Relaxed structures: Hg2Zn5S4Se3

In Hg2Zn5S4Se3, every Zn atom was replaced by Mg or Cd. Each began in the structure of Hg2Zn5S4Se3, and the atoms and the lattice relaxed within its symmetry.

Hg2Zn5S4Se3 (R3m), relaxed in HSE06 (VASP):
{"group": "R3m", "cell": {"a": 3.999, "c": 69.601}, "sites": [["Hg", "3a", 0, 0, 0.0939], ["Hg", "3a", 0, 0, 0.7096], ["S", "3a", 0, 0, 0.0579], ["S", "3a", 0, 0, 0.5378], ["S", "3a", 0, 0, 0.6731], ["S", "3a", 0, 0, 0.9626], ["Se", "3a", 0, 0, 0.1588], ["Se", "3a", 0, 0, 0.2504], ["Se", "3a", 0, 0, 0.4447], ["Zn", "3a", 0, 0, 0.1943], ["Zn", "3a", 0, 0, 0.2858], ["Zn", "3a", 0, 0, 0.48], ["Zn", "3a", 0, 0, 0.5715], ["Zn", "3a", 0, 0, 0.9963]]}

Hg2Zn5S4Se3 (R3m), relaxed in PBEsol (VASP):
{"group": "R3m", "cell": {"a": 3.952, "c": 69.13}, "sites": [["Hg", "3a", 0, 0, 0.0937], ["Hg", "3a", 0, 0, 0.7091], ["S", "3a", 0, 0, 0.0579], ["S", "3a", 0, 0, 0.5379], ["S", "3a", 0, 0, 0.6726], ["S", "3a", 0, 0, 0.9624], ["Se", "3a", 0, 0, 0.1592], ["Se", "3a", 0, 0, 0.2505], ["Se", "3a", 0, 0, 0.4452], ["Zn", "3a", 0, 0, 0.1946], ["Zn", "3a", 0, 0, 0.2858], ["Zn", "3a", 0, 0, 0.4804], ["Zn", "3a", 0, 0, 0.5715], ["Zn", "3a", 0, 0, 0.996]]}

Hg2Mg5S4Se3 (R3m), relaxed in PBEsol (VASP):
{"group": "R3m", "cell": {"a": 4.137, "c": 70.491}, "sites": [["Hg", "3a", 0, 0, 0.093], ["Hg", "3a", 0, 0, 0.7113], ["Mg", "3a", 0, 0, 0.1938], ["Mg", "3a", 0, 0, 0.2874], ["Mg", "3a", 0, 0, 0.4782], ["Mg", "3a", 0, 0, 0.5715], ["Mg", "3a", 0, 0, 0.9989], ["S", "3a", 0, 0, 0.0571], ["S", "3a", 0, 0, 0.5368], ["S", "3a", 0, 0, 0.6751], ["S", "3a", 0, 0, 0.9641], ["Se", "3a", 0, 0, 0.1572], ["Se", "3a", 0, 0, 0.2508], ["Se", "3a", 0, 0, 0.4415]]}

Hg2Cd5S4Se3 (R3m), relaxed in PBEsol (VASP):
{"group": "R3m", "cell": {"a": 4.213, "c": 72.296}, "sites": [["Cd", "3a", 0, 0, 0.0002], ["Cd", "3a", 0, 0, 0.1925], ["Cd", "3a", 0, 0, 0.2878], ["Cd", "3a", 0, 0, 0.4761], ["Cd", "3a", 0, 0, 0.5714], ["Hg", "3a", 0, 0, 0.0925], ["Hg", "3a", 0, 0, 0.7129], ["S", "3a", 0, 0, 0.0574], ["S", "3a", 0, 0, 0.5364], ["S", "3a", 0, 0, 0.6774], ["S", "3a", 0, 0, 0.9651], ["Se", "3a", 0, 0, 0.1559], ["Se", "3a", 0, 0, 0.2513], ["Se", "3a", 0, 0, 0.4396]]}

Hg2Cd5S4Se3 (R3m), relaxed in r2SCAN (VASP):
{"group": "R3m", "cell": {"a": 4.249, "c": 72.85}, "sites": [["Cd", "3a", 0, 0, 0.0003], ["Cd", "3a", 0, 0, 0.1924], ["Cd", "3a", 0, 0, 0.2878], ["Cd", "3a", 0, 0, 0.4761], ["Cd", "3a", 0, 0, 0.5714], ["Hg", "3a", 0, 0, 0.0925], ["Hg", "3a", 0, 0, 0.7129], ["S", "3a", 0, 0, 0.0574], ["S", "3a", 0, 0, 0.5364], ["S", "3a", 0, 0, 0.6774], ["S", "3a", 0, 0, 0.9651], ["Se", "3a", 0, 0, 0.1559], ["Se", "3a", 0, 0, 0.2513], ["Se", "3a", 0, 0, 0.4396]]}

Hg2Cd5S4Se3 (R3m), held on the lattice of Hg2Zn5S4Se3, relaxed in HSE06 (VASP):
{"group": "R3m", "cell": {"a": 4.0, "c": 69.6}, "sites": [["Cd", "3a", 0, 0, 0.0001], ["Cd", "3a", 0, 0, 0.1925], ["Cd", "3a", 0, 0, 0.2878], ["Cd", "3a", 0, 0, 0.4759], ["Cd", "3a", 0, 0, 0.5712], ["Hg", "3a", 0, 0, 0.092], ["Hg", "3a", 0, 0, 0.7126], ["S", "3a", 0, 0, 0.0573], ["S", "3a", 0, 0, 0.5365], ["S", "3a", 0, 0, 0.6775], ["S", "3a", 0, 0, 0.9653], ["Se", "3a", 0, 0, 0.1564], ["Se", "3a", 0, 0, 0.2518], ["Se", "3a", 0, 0, 0.4399]]}

Hg2Cd5S4Se3 (R3m), held on the lattice of Hg2Zn5S4Se3, relaxed in PBEsol (VASP):
{"group": "R3m", "cell": {"a": 3.952, "c": 69.13}, "sites": [["Cd", "3a", 0, 0, 0.0001], ["Cd", "3a", 0, 0, 0.4289], ["Cd", "3a", 0, 0, 0.5241], ["Cd", "3a", 0, 0, 0.7121], ["Cd", "3a", 0, 0, 0.8074], ["Hg", "3a", 0, 0, 0.2877], ["Hg", "3a", 0, 0, 0.9083], ["S", "3a", 0, 0, 0.0348], ["S", "3a", 0, 0, 0.3227], ["S", "3a", 0, 0, 0.4633], ["S", "3a", 0, 0, 0.9428], ["Se", "3a", 0, 0, 0.5598], ["Se", "3a", 0, 0, 0.7481], ["Se", "3a", 0, 0, 0.8433]]}

Hg2Cd5S4Se3 (R3m), held on the lattice of Hg2Zn5S4Se3, relaxed in r2SCAN (VASP):
{"group": "R3m", "cell": {"a": 3.975, "c": 69.569}, "sites": [["Cd", "3a", 0, 0, 0.1925], ["Cd", "3a", 0, 0, 0.2878], ["Cd", "3a", 0, 0, 0.4759], ["Cd", "3a", 0, 0, 0.5712], ["Cd", "3a", 0, 0, 0], ["Hg", "3a", 0, 0, 0.0918], ["Hg", "3a", 0, 0, 0.7123], ["S", "3a", 0, 0, 0.0573], ["S", "3a", 0, 0, 0.5367], ["S", "3a", 0, 0, 0.6774], ["S", "3a", 0, 0, 0.9653], ["Se", "3a", 0, 0, 0.1566], ["Se", "3a", 0, 0, 0.2519], ["Se", "3a", 0, 0, 0.4402]]}
